Relaxed structures: Nb2Sn3S10

Shear strain was applied to Nb2Sn3S10 between [010] and [100]. The strain is the decrease of the right angle between them, in hundredths of a radian. Indices refer to the conventional cell of the ordered crystal (C2/m). Only the atoms relaxed in the strained cells.

Nb2Sn3S10 (C2/m), relaxed in rVV10:
{"group": "C2/m", "cell": {"a": 33.3, "b": 3.624, "c": 5.752, "beta": 90.29}, "sites": [["Nb", "4i", 0.0981, 0.5, 0.9392], ["S", "4i", 0.0407, 0.5, 0.7107], ["S", "4i", 0.075, 0, 0.2122], ["S", "4i", 0.1348, 0, 0.7279], ["S", "4i", 0.164, 0.5, 0.2319], ["S", "4i", 0.2329, 0.5, 0.7383], ["Sn", "2a", 0, 0, 0], ["Sn", "4i", 0.2015, 0, 0.0094]]}

Nb2Sn3S10 (C2/m), +1.5% shear strain between [010] and [100], relaxed in r2SCAN+D3(BJ):
{"group": "P-1", "cell": {"a": 3.574, "b": 5.801, "c": 16.313, "alpha": 90.25, "beta": 95.43, "gamma": 90.0}, "sites": [["Nb", "2i", 0.4415, 0.0499, 0.8025], ["S", "2i", 0.0804, 0.2156, 0.1467], ["S", "2i", 0.1323, 0.7332, 0.2706], ["S", "2i", 0.2659, 0.2545, 0.5334], ["S", "2i", 0.3279, 0.7731, 0.6713], ["S", "2i", 0.4671, 0.2708, 0.9209], ["Sn", "1a", 0, 0, 0], ["Sn", "2i", 0.2058, 0.0045, 0.4026]]}

Nb2Sn3S10 (C2/m), +1.5% shear strain between [010] and [100], relaxed in rVV10:
{"group": "P-1", "cell": {"a": 3.624, "b": 5.754, "c": 16.722, "alpha": 90.29, "beta": 95.36, "gamma": 90.0}, "sites": [["Nb", "2i", 0.4489, 0.0546, 0.803], ["S", "2i", 0.082, 0.2188, 0.1496], ["S", "2i", 0.1359, 0.7253, 0.2703], ["S", "2i", 0.265, 0.2624, 0.5334], ["S", "2i", 0.327, 0.7697, 0.672], ["S", "2i", 0.466, 0.2855, 0.9174], ["Sn", "1a", 0, 0, 0], ["Sn", "2i", 0.2072, 0.006, 0.4029]]}

Nb2Sn3S10 (C2/m), +3% shear strain between [010] and [100], relaxed in r2SCAN+D3(BJ):
{"group": "P-1", "cell": {"a": 3.574, "b": 5.801, "c": 16.288, "alpha": 90.25, "beta": 94.58, "gamma": 90.01}, "sites": [["Nb", "2i", 0.4425, 0.0496, 0.8026], ["S", "2i", 0.0827, 0.2157, 0.1467], ["S", "2i", 0.1298, 0.733, 0.2706], ["S", "2i", 0.2662, 0.2545, 0.5333], ["S", "2i", 0.3277, 0.7732, 0.6713], ["S", "2i", 0.4678, 0.2713, 0.9209], ["Sn", "1a", 0, 0, 0], ["Sn", "2i", 0.2054, 0.0045, 0.4026]]}

Nb2Sn3S10 (C2/m), +3% shear strain between [010] and [100], relaxed in rVV10:
{"group": "P-1", "cell": {"a": 3.625, "b": 5.754, "c": 16.697, "alpha": 90.29, "beta": 94.51, "gamma": 90.01}, "sites": [["Nb", "2i", 0.4495, 0.0543, 0.8032], ["S", "2i", 0.0839, 0.2188, 0.1496], ["S", "2i", 0.1336, 0.7251, 0.2704], ["S", "2i", 0.265, 0.2624, 0.5334], ["S", "2i", 0.327, 0.77, 0.6721], ["S", "2i", 0.4662, 0.286, 0.9174], ["Sn", "1a", 0, 0, 0], ["Sn", "2i", 0.2065, 0.006, 0.4029]]}

Nb2Sn3S10 (C2/m), +4.5% shear strain between [010] and [100], relaxed in r2SCAN+D3(BJ):
{"group": "P-1", "cell": {"a": 3.575, "b": 5.801, "c": 16.263, "alpha": 90.25, "beta": 93.73, "gamma": 90.01}, "sites": [["Nb", "2i", 0.4439, 0.0496, 0.8028], ["S", "2i", 0.0849, 0.2157, 0.1467], ["S", "2i", 0.1274, 0.7325, 0.2707], ["S", "2i", 0.2664, 0.2546, 0.5333], ["S", "2i", 0.3273, 0.7736, 0.6715], ["S", "2i", 0.4687, 0.272, 0.9209], ["Sn", "1a", 0, 0, 0], ["Sn", "2i", 0.2049, 0.0043, 0.4026]]}

Nb2Sn3S10 (C2/m), +4.5% shear strain between [010] and [100], relaxed in rVV10:
{"group": "P-1", "cell": {"a": 3.625, "b": 5.754, "c": 16.672, "alpha": 90.29, "beta": 93.66, "gamma": 90.01}, "sites": [["Nb", "2i", 0.4501, 0.0543, 0.8034], ["S", "2i", 0.0858, 0.2186, 0.1496], ["S", "2i", 0.1313, 0.7248, 0.2705], ["S", "2i", 0.2651, 0.2625, 0.5333], ["S", "2i", 0.327, 0.7703, 0.6722], ["S", "2i", 0.4663, 0.2867, 0.9175], ["Sn", "1a", 0, 0, 0], ["Sn", "2i", 0.2058, 0.0059, 0.4029]]}
